Relaxed structures: Y2FeCoGe4

Biaxial strain was applied to Y2FeCoGe4 in the (001) plane. Positive strain is tensile. Indices refer to the conventional cell of the ordered crystal (C2). The atoms and the rest of the lattice relaxed, so that the only stress is the imposed one.

Y2FeCoGe4 (C2), +0.75% biaxial strain in the (001) plane, relaxed in r2SCAN:
{"group": "C2", "cell": {"a": 9.308, "b": 16.593, "c": 5.812, "beta": 108.26}, "sites": [["Co", "2b", 0, 0.1227, 0.5], ["Co", "4c", 0.1672, 0.7626, 0.3341], ["Fe", "2a", 0, 0.2609, 0], ["Fe", "4c", 0.1658, 0.6241, 0.8314], ["Ge", "2a", 0, 0.3963, 0], ["Ge", "2a", 0, 0.693, 0], ["Ge", "2b", 0, 0.6941, 0.5], ["Ge", "2b", 0, 0.9875, 0.5], ["Ge", "4c", 0.1656, 0.8977, 0.3327], ["Ge", "4c", 0.1665, 0.192, 0.3362], ["Ge", "4c", 0.1672, 0.1928, 0.8311], ["Ge", "4c", 0.1675, 0.4887, 0.8339], ["Y", "2a", 0, 0.0525, 0], ["Y", "2b", 0, 0.3321, 0.5], ["Y", "4c", 0.1658, 0.553, 0.3324], ["Y", "4c", 0.1678, 0.8331, 0.8341]]}

Y2FeCoGe4 (C2), +0.75% biaxial strain in the (001) plane, relaxed in PBEsol:
{"group": "C2", "cell": {"a": 9.251, "b": 16.508, "c": 5.772, "beta": 108.72}, "sites": [["Co", "2b", 0, 0.1223, 0.5], ["Co", "4c", 0.1673, 0.7629, 0.334], ["Fe", "2a", 0, 0.2609, 0], ["Fe", "4c", 0.166, 0.6241, 0.832], ["Ge", "2a", 0, 0.3966, 0], ["Ge", "2a", 0, 0.6929, 0], ["Ge", "2b", 0, 0.6944, 0.5], ["Ge", "2b", 0, 0.9869, 0.5], ["Ge", "4c", 0.1656, 0.8982, 0.3322], ["Ge", "4c", 0.1665, 0.1918, 0.3363], ["Ge", "4c", 0.1671, 0.1931, 0.8308], ["Ge", "4c", 0.1675, 0.4883, 0.8342], ["Y", "2a", 0, 0.0521, 0], ["Y", "2b", 0, 0.3327, 0.5], ["Y", "4c", 0.1657, 0.5526, 0.3327], ["Y", "4c", 0.1677, "5/6", 0.8338]]}

Y2FeCoGe4 (C2), +1.5% biaxial strain in the (001) plane, relaxed in r2SCAN:
{"group": "C2", "cell": {"a": 9.377, "b": 16.717, "c": 5.763, "beta": 108.23}, "sites": [["Co", "2b", 0, 0.1226, 0.5], ["Co", "4c", 0.1672, 0.763, 0.3346], ["Fe", "2a", 0, 0.2612, 0], ["Fe", "4c", 0.1652, 0.6236, 0.8312], ["Ge", "2a", 0, 0.3961, 0], ["Ge", "2a", 0, 0.693, 0], ["Ge", "2b", 0, 0.6943, 0.5], ["Ge", "2b", 0, 0.9877, 0.5], ["Ge", "4c", 0.1656, 0.8978, 0.3328], ["Ge", "4c", 0.1668, 0.1918, 0.3354], ["Ge", "4c", 0.1676, 0.4886, 0.834], ["Ge", "4c", 0.1676, 0.193, 0.8318], ["Y", "2a", 0, 0.0527, 0], ["Y", "2b", 0, 0.3316, 0.5], ["Y", "4c", 0.166, 0.5534, 0.3324], ["Y", "4c", 0.1676, 0.8329, 0.8342]]}

Y2FeCoGe4 (C2), +1.5% biaxial strain in the (001) plane, relaxed in PBEsol:
{"group": "C2", "cell": {"a": 9.32, "b": 16.631, "c": 5.722, "beta": 108.69}, "sites": [["Co", "2a", 0, 0.4555, 0], ["Co", "4c", 0.1674, 0.0967, 0.8345], ["Fe", "2b", 0, 0.5948, 0.5], ["Fe", "4c", 0.1653, 0.9568, 0.3315], ["Ge", "2a", 0, 0.028, 0], ["Ge", "2a", 0, 0.3205, 0], ["Ge", "2b", 0, 0.0262, 0.5], ["Ge", "2b", 0, 0.7299, 0.5], ["Ge", "4c", 0.1656, 0.2315, 0.8325], ["Ge", "4c", 0.1666, 0.5249, 0.8354], ["Ge", "4c", 0.1674, 0.5266, 0.3318], ["Ge", "4c", 0.1675, 0.8215, 0.3342], ["Y", "2a", 0, 0.6654, 0], ["Y", "2b", 0, 0.3857, 0.5], ["Y", "4c", 0.166, 0.8863, 0.8326], ["Y", "4c", 0.1675, 0.1665, 0.3339]]}

Y2FeCoGe4 (C2), +2.25% biaxial strain in the (001) plane, relaxed in r2SCAN:
{"group": "C2", "cell": {"a": 9.447, "b": 16.84, "c": 5.721, "beta": 108.24}, "sites": [["Co", "2b", 0, 0.1225, 0.5], ["Co", "4c", 0.1672, 0.7634, 0.3348], ["Fe", "2a", 0, 0.2615, 0], ["Fe", "4c", 0.1649, 0.6232, 0.8308], ["Ge", "2a", 0, 0.396, 0], ["Ge", "2a", 0, 0.6929, 0], ["Ge", "2b", 0, 0.6945, 0.5], ["Ge", "2b", 0, 0.9879, 0.5], ["Ge", "4c", 0.1656, 0.8978, 0.333], ["Ge", "4c", 0.1669, 0.1916, 0.335], ["Ge", "4c", 0.1676, 0.4885, 0.834], ["Ge", "4c", 0.168, 0.1932, 0.8325], ["Y", "2a", 0, 0.053, 0], ["Y", "2b", 0, 0.3311, 0.5], ["Y", "4c", 0.1662, 0.5537, 0.3323], ["Y", "4c", 0.1674, 0.8327, 0.8343]]}

Y2FeCoGe4 (C2), +2.25% biaxial strain in the (001) plane, relaxed in PBEsol:
{"group": "C2", "cell": {"a": 9.389, "b": 16.754, "c": 5.679, "beta": 108.73}, "sites": [["Co", "2a", 0, 0.4553, 0], ["Co", "4c", 0.1675, 0.097, 0.8347], ["Fe", "2b", 0, 0.5951, 0.5], ["Fe", "4c", 0.1649, 0.9563, 0.3311], ["Ge", "2a", 0, 0.0283, 0], ["Ge", "2a", 0, 0.3206, 0], ["Ge", "2b", 0, 0.026, 0.5], ["Ge", "2b", 0, 0.7298, 0.5], ["Ge", "4c", 0.1656, 0.2316, 0.8327], ["Ge", "4c", 0.1668, 0.5247, 0.8349], ["Ge", "4c", 0.1676, 0.8214, 0.3341], ["Ge", "4c", 0.1677, 0.5268, 0.3325], ["Y", "2a", 0, 0.6649, 0], ["Y", "2b", 0, 0.3859, 0.5], ["Y", "4c", 0.1662, 0.8866, 0.8325], ["Y", "4c", 0.1674, 0.1663, 0.334]]}

Y2FeCoGe4 (C2), +2.25% biaxial strain in the (001) plane, other dimensions held, relaxed in r2SCAN:
{"group": "C2", "cell": {"a": 9.446, "b": 16.84, "c": 5.882, "beta": 108.78}, "sites": [["Co", "2b", 0, 0.123, 0.5], ["Co", "4c", 0.1671, 0.7624, 0.3345], ["Fe", "2a", 0, 0.2608, 0], ["Fe", "4c", 0.1657, 0.6242, 0.8315], ["Ge", "2a", 0, 0.3956, 0], ["Ge", "2a", 0, 0.6926, 0], ["Ge", "2b", 0, 0.6943, 0.5], ["Ge", "2b", 0, 0.9882, 0.5], ["Ge", "4c", 0.1655, 0.8972, 0.3331], ["Ge", "4c", 0.1664, 0.1916, 0.3358], ["Ge", "4c", 0.1675, 0.1933, 0.8312], ["Ge", "4c", 0.1676, 0.4893, 0.8337], ["Y", "2a", 0, 0.0534, 0], ["Y", "2b", 0, 0.331, 0.5], ["Y", "4c", 0.1659, 0.5541, 0.3322], ["Y", "4c", 0.1678, 0.8321, 0.8343]]}

Y2FeCoGe4 (C2), +2.25% biaxial strain in the (001) plane, other dimensions held, relaxed in PBEsol:
{"group": "C2", "cell": {"a": 9.389, "b": 16.754, "c": 5.843, "beta": 109.19}, "sites": [["Co", "2a", 0, 0.4558, 0], ["Co", "4c", 0.1671, 0.096, 0.8343], ["Fe", "2b", 0, 0.594, 0.5], ["Fe", "4c", 0.1661, 0.9576, 0.3321], ["Ge", "2a", 0, 0.0279, 0], ["Ge", "2a", 0, 0.3209, 0], ["Ge", "2b", 0, 0.0258, 0.5], ["Ge", "2b", 0, 0.7293, 0.5], ["Ge", "4c", 0.1655, 0.2309, 0.8326], ["Ge", "4c", 0.1664, 0.5248, 0.8363], ["Ge", "4c", 0.1673, 0.5268, 0.3307], ["Ge", "4c", 0.1676, 0.8223, 0.334], ["Y", "2a", 0, 0.6649, 0], ["Y", "2b", 0, 0.3864, 0.5], ["Y", "4c", 0.1657, 0.8871, 0.8324], ["Y", "4c", 0.1677, 0.1656, 0.334]]}
